Crystal record: VTiCN (Pmm2)

VTiCN was built from VWCN (Pmm2; itself made from WN by substitution) by replacing W by Ti.

Method
The geometry is from PBEsol (VASP, 520 eV cutoff) under symmetry constraints. Single-point runs followed with revTPSS (VASP) and RPBE (GPAW). Values from the machine-learned potential SevenNet-l3i5 follow a separate relaxation.

Computing times, on virtual CPUs of a shared server
Method | k-points | One run
PBEsol (VASP) | 14×15×8 | not given
RPBE (GPAW) | 14×15×8 | 4.3 min on 4 CPUs
revTPSS (VASP) | 14×15×8 | not given
SevenNet-l3i5 | n/a | 2 s on 1 CPU
One run is the wall time to compute the 4-atom cell from scratch, at fixed geometry with those k-points, plus any analysis of its bands, orbitals and charges, which differs between methods.

The formation energy's elemental references include diamond-cubic C. The Fermi velocity is from interpolated bands, which at times puts it 10 to 20% too low. The density of states is a broadened average over interpolated bands, and can be 20% or more from the value at the Fermi level itself. The spins were started parallel, and another order may lie lower.

Structure
data_VTiCN
_symmetry_space_group_name_H-M 'Pmm2'
_symmetry_Int_Tables_number 25
_cell_length_a 2.642
_cell_length_b 2.862
_cell_length_c 4.934
_cell_angle_alpha 90
_cell_angle_beta 90
_cell_angle_gamma 90
loop_
_atom_site_label
_atom_site_fract_x
_atom_site_fract_y
_atom_site_fract_z
C1 0 0 0.1544
N1 0 0.5 0.6747
V1 0.5 0.5 0.9968
Ti1 0.5 0 0.5073

Properties
Formation energy (eV/atom): PBEsol gives −0.837, SevenNet-l3i5 gives −0.871
Spin moment per atom (μB): PBEsol gives 0.08, revTPSS gives 0.00, RPBE gives 0.29
Volume per atom (Å³): PBEsol gives 9.33, SevenNet-l3i5 gives 9.54
Bulk modulus (GPa): SevenNet-l3i5 gives 246
Density of states at E_F (states/eV per atom): PBEsol gives 0.97, revTPSS gives 1.00, RPBE gives 0.67
Mean Fermi velocity (10⁵ m/s): PBEsol gives 2.2, revTPSS gives 2.1, RPBE gives 2.4

It has no band gap in PBEsol, and the states at the Fermi level are mainly V d and Ti d.

Stability
At 0 K, SevenNet-l3i5 finds no imaginary vibration in a supercell of 64 atoms.